Tetragonal Mg2ZrIn from first principles

This crystal was modelled from Sc2ZrIn (P4/mmm) by replacing Sc by Mg.

We optimised the atoms and lattice with plane-wave r2SCAN in our DFT code, keeping the symmetry. For comparison we relaxed it with the hybrid HSE06 (our DFT code), PBEsol (our DFT code) and TM (VASP).

Computing times, on virtual CPUs of a shared AMD EPYC server
Method | k-points | One run
r2SCAN (our DFT code) | 11×11×4 | 28 s on 1 CPU
r2SCAN (VASP) | 11×11×4 | not given
PBEsol (our DFT code) | 11×11×4 | 18 s on 1 CPU
revTPSS (VASP) | 11×11×4 | not given
TM (VASP) | 11×11×4 | not given
HISS (our DFT code) | 9×9×3 | 40 s on 2 CPUs
HSE06 (our DFT code) | 9×9×3 | 37 s on 2 CPUs
One run is the wall time to compute the 4-atom cell from scratch, at fixed geometry with those k-points, plus any analysis of its bands, orbitals and charges, which differs between methods.

The Fermi velocity is from interpolated bands, which at times puts it 10 to 20% too low. HSE06 tends to make a metal's bands too wide and its moments too large, so a GGA is often nearer to measurement. TM is Tao and Mo's meta-GGA, which comes from an expansion of the density matrix. The density of states is a broadened average over interpolated bands, and can be 20% or more from the value at the Fermi level itself.

The crystal is tetragonal (P4/mmm). Its primitive cell in JSON:
{"lattice_angstrom": [[3.2491, 0.0, 0.0], [0.0, 3.2491, 0.0], [0.0, 0.0, 8.4088]], "species": ["Mg", "Mg", "Zr", "In"], "fractional": [[0.0, 0.0, 0.2564], [0.0, 0.0, 0.7436], [0.5, 0.5, 0.0], [0.5, 0.5, 0.5]]}

Property | r2SCAN | HSE06 | PBEsol | TM
Formation energy (eV/atom) | −0.066 | −0.052 | −0.046 | −0.049
Volume per atom (Å³) | 22.19 | 22.36 | 21.74 | 21.66
Bulk modulus (GPa) | n/a | 55 | 59 | n/a
Density of states at E_F (states/eV per atom) | 0.52 | 0.48 | 0.59 | 0.55
Highest phonon at Γ (cm⁻¹) | 236 | 228 | 238 | n/a
Mean Fermi velocity (10⁵ m/s) | 4.5 | 5.3 | 4.2 | 4.2

It has no band gap in r2SCAN, and the states at the Fermi level are mainly Zr d. It has none in HISS or HSE06 either. With 14×14×6 k-points in place of 11×11×4, r2SCAN gives a mean Fermi velocity of 5.3 × 10⁵ m/s. The machine-learned potential SevenNet-0 has no result, as it relaxes the parent to another structure.

At 0 K, r2SCAN finds no imaginary vibration at the zone centre.